Monoclinic LuScNb2O8 from first principles

This crystal was built from AlNbO4 (C2/m) by replacing 50% of the Al by Lu in an ordered pattern, then replacing Al by Sc.

The geometry is from HSE06 (our DFT code, 420 eV cutoff) under symmetry constraints. Values from r2SCAN (our DFT code) and the machine-learned potential MACE-MPA-0 follow a separate relaxation.

Computing times, on virtual CPUs of a shared AMD EPYC server
Method | k-points | One run
HSE06 (our DFT code) | 4×4×3 | 63 s on 2 CPUs
r2SCAN (our DFT code) | 7×7×4 | 2 min on 1 CPU
r2SCAN+D3(BJ)-ATM (our DFT code) | 7×7×4 | 76 s on 1 CPU
TPSSh (VASP) | 4×4×2 | not given
MACE-MPA-0 | n/a | under 1 s on 1 CPU
One run is the wall time to compute the 12-atom cell from scratch, at fixed geometry with those k-points, plus any analysis of its bands, orbitals and charges, which differs between methods. Semilocal runs correct the energies, forces and stresses of HSE06 (our DFT code) for a coarse k-mesh, and a single run's time leaves them out.

The HSE06 k-mesh is coarse, which can put its gap about 0.05 eV off.

Band gap (eV): HSE06 gives 4.92, r2SCAN gives 3.72
Formation energy (eV/atom): HSE06 gives −3.210, r2SCAN gives −3.338, MACE-MPA-0 gives −3.222
Volume per atom (Å³): HSE06 gives 14.19, r2SCAN gives 14.25, MACE-MPA-0 gives 14.75
Bulk modulus (GPa): MACE-MPA-0 gives 132

In HSE06 the gap is indirect. TASK in the program GPAW has no result, as it didn't converge within the allowed steps.

At 0 K, HSE06 finds no imaginary vibration at the zone centre.

{"space_group": "Cm (No. 8)", "abc_angstrom": [13.086, 3.917, 6.937], "angles": [90, 106.71, 90], "sites": [["O", "2a", 0.0485, 0, 0.3691], ["O", "2a", 0.9485, 0, 0.6369], ["O", "2a", 0.1301, 0, 0.9795], ["O", "2a", 0.8627, 0, 0.0114], ["O", "2a", 0.2495, 0, 0.6512], ["O", "2a", 0.759, 0, 0.3651], ["O", "2a", 0.3749, 0, 0.2991], ["O", "2a", 0.6296, 0, 0.6917], ["Lu", "2a", 0.1969, 0, 0.2968], ["Sc", "2a", 0.8025, 0, 0.7052], ["Nb", "2a", 0.0984, 0, 0.7115], ["Nb", "2a", 0.8995, 0, 0.2825]]}